Relaxed structures: LiInS2

The outermost plane of S on both faces of a (11-20) film of LiInS2 was replaced by O, Se or Te. The film has 16 atoms in its cell. They relaxed, at the in-plane lattice that an earlier step gave it.

A (11-20) film of LiInS2, about 8 Å thick (on the ordered crystal's own axes), relaxed in PBEsol (VASP):
16
Lattice="7.0056 0.0068 0 -2.0214 6.1864 0 0 0 18.6364" pbc="T T F"
S 0.741 1.751 6.108
S 4.036 4.464 6.411
Li 2.939 2.302 6.902
In 5.962 3.109 7.066
In 0.105 0.135 7.891
S 4.746 1.273 8.33
Li 2.412 5.025 8.276
S -0.039 4.746 8.652
S 0.972 1.653 9.985
S 3.735 4.366 10.307
Li 3.423 1.932 10.36
In -0.906 3.229 10.746
In 6.972 0.016 11.571
Li 1.929 5.396 11.735
S 5.047 1.371 12.225
S -0.27 4.844 12.528

A (11-20) film of LiInS2, about 8 Å thick (on the ordered crystal's own axes), with O for the outermost S, relaxed in PBEsol (VASP):
16
Lattice="7.0056 0.0068 0 -2.0214 6.1864 0 0 0 19.4363" pbc="T T F"
Li 1.607 3.206 6.387
O 0.377 1.875 6.633
S 4.016 4.101 6.644
In -1.744 6.173 7.385
In 5.918 2.933 7.763
S 0.363 4.963 7.88
Li 2.729 4.864 8.652
S 5.615 0.877 9.12
S 4.605 3.97 10.317
Li 3.74 1.771 10.784
S 1.373 1.87 11.556
In 4.907 6.027 11.673
In -0.733 3.08 12.051
S 5.027 1.008 12.792
O -0.634 4.968 12.803
Li 2.618 0.112 13.049

A (11-20) film of LiInS2, about 8 Å thick (on the ordered crystal's own axes), with Se for the outermost S, relaxed in PBEsol (VASP):
16
Lattice="7.0056 0.0068 0 -2.0214 6.1864 0 0 0 19.4363" pbc="T T F"
Se 0.758 1.709 6.338
S 4.006 4.469 6.825
Li 2.969 2.323 7.38
In 5.946 3.116 7.44
In 0.103 0.122 8.311
Li 2.396 5.054 8.662
S 4.757 1.294 8.761
S -0.033 4.721 9.055
S 0.978 1.627 10.381
S 3.746 4.387 10.675
Li 3.407 1.961 10.774
In -0.908 3.215 11.125
In 6.957 0.022 11.996
Li 1.958 5.416 12.056
S 5.017 1.376 12.612
Se -0.253 4.802 13.098

A (11-20) film of LiInS2, about 8 Å thick (on the ordered crystal's own axes), with Te for the outermost S, relaxed in PBEsol (VASP):
16
Lattice="7.0056 0.0068 0 -2.0214 6.1864 0 0 0 19.4363" pbc="T T F"
Te 0.799 1.656 6.09
S 3.956 4.472 6.847
In 5.918 3.12 7.397
Li 2.991 2.359 7.524
In 0.107 0.095 8.336
Li 2.372 5.104 8.641
S 4.779 1.325 8.808
S -0.02 4.676 9.053
S 0.991 1.583 10.384
S 3.769 4.418 10.628
Li 3.383 2.01 10.795
In -0.903 3.188 11.1
Li 1.981 5.452 11.913
In 6.928 0.027 12.04
S 4.966 1.378 12.589
Te -0.212 4.749 13.347
